Relaxed structures: NiCuAl

In NiCuAl, every Al atom was replaced by In or Sn. Each began in the structure of NiCuAl, and the atoms and the lattice relaxed within its symmetry.

NiCuAl (I4mm), relaxed in BLYP (VASP):
{"group": "I4mm", "cell": {"a": 3.006, "c": 8.453}, "sites": [["Al", "2a", 0, 0, 0.3414], ["Cu", "2a", 0, 0, 0.667], ["Ni", "2a", 0, 0, 0.9916]]}

NiCuIn (I4mm), unstable to distortion according to a learned potential, relaxed in BLYP (VASP):
{"group": "I4mm", "cell": {"a": 3.3, "c": 8.604}, "sites": [["Cu", "2a", 0, 0, 0.6522], ["In", "2a", 0, 0, 0.3363], ["Ni", "2a", 0, 0, 0.0114]]}

NiCuSn (I4mm), relaxed in BLYP (VASP):
{"group": "I4mm", "cell": {"a": 3.466, "c": 8.07}, "sites": [["Cu", "2a", 0, 0, 0.6613], ["Ni", "2a", 0, 0, 0.0031], ["Sn", "2a", 0, 0, 0.3356]]}

NiCuSn (I4mm), held on the lattice of NiCuAl, relaxed in PBEsol (our DFT code):
{"group": "I4mm", "cell": {"a": 2.918, "c": 8.242}, "sites": [["Cu", "2a", 0, 0, 0.6549], ["Ni", "2a", 0, 0, 0.0087], ["Sn", "2a", 0, 0, 0.3364]]}

NiCuSn (I4mm), held on the lattice of NiCuAl, relaxed in BLYP (VASP):
{"group": "I4mm", "cell": {"a": 3.006, "c": 8.456}, "sites": [["Cu", "2a", 0, 0, 0.6533], ["Ni", "2a", 0, 0, 0.0099], ["Sn", "2a", 0, 0, 0.3368]]}
